Crystal record: MgAl2PbO6 (P4/mmm)

MgAl2PbO6 was derived from BaAl2TiO6 (P4/mmm; itself made from LaAlO3 by substitution) by replacing Ti by Sn, then replacing Sn by Pb, then replacing Ba by Mg.

How was it computed?
VASP relaxed the cell in PBE, with PBE PAW potentials (O, Mg, Al, Pb_d), a 520 eV cutoff, Gaussian smearing of 0.1 eV. A copy was also relaxed with the machine-learned potential MACE-MPA-0 and r2SCAN+rVV10 (VASP).

Computing times, on virtual CPUs of a shared server
Method | k-points | Work | Runs | Total CPU time
PBE (VASP) | 8×8×4 | 5 cells of 10 atoms, relaxed | 25 | 48 min
r2SCAN+rVV10 (VASP) | 8×8×4 | 5 cells of 10 atoms, relaxed | 25 | 9.9 h
MACE-MPA-0 | n/a | 5 cells of 10 atoms, relaxed, some with phonons and elastic constants | 83 | 0.7 min
This crystal was computed as one of a series. A total includes any relaxation, mostly from another method's geometry, and further runs for band edges, spin states, other properties or references, whose cells and meshes can differ.

A machine-learned potential finds that this structure, once disturbed, distorts and gains at least 277 meV per atom. The density of states is a broadened average over interpolated bands, and can be 20% or more from the value at the Fermi level itself. A review of the runs doubts the density of states, as the average over energy may be far from the value at the Fermi level itself, and can even change the other way.

Where are the atoms?
The crystal is tetragonal (P4/mmm). Its primitive cell in POSCAR format:
MgAl2PbO6
1.0
3.7497 0 0
0 3.7497 0
0 0 7.5702
O Al Pb Mg
6 2 1 1
Direct
0.5 0 0.7318
0 0.5 0.7318
0 0 0
0.5 0 0.2682
0 0.5 0.2682
0 0 0.5
0 0 0.7414
0 0 0.2586
0.5 0.5 0
0.5 0.5 0.5

What does the calculation predict?
Formation energy (eV/atom): PBE gives −1.951, MACE-MPA-0 gives −2.115
Volume per atom (Å³): PBE gives 10.64, MACE-MPA-0 gives 10.75, r2SCAN+rVV10 gives 10.08
Density of states at E_F (states/eV per atom): PBE gives 0.68, r2SCAN+rVV10 gives 0.60

It has no band gap in PBE, and the states at the Fermi level are mainly O p.

What is known of its stability?
At 0 K, MACE-MPA-0 finds it unstable against strain.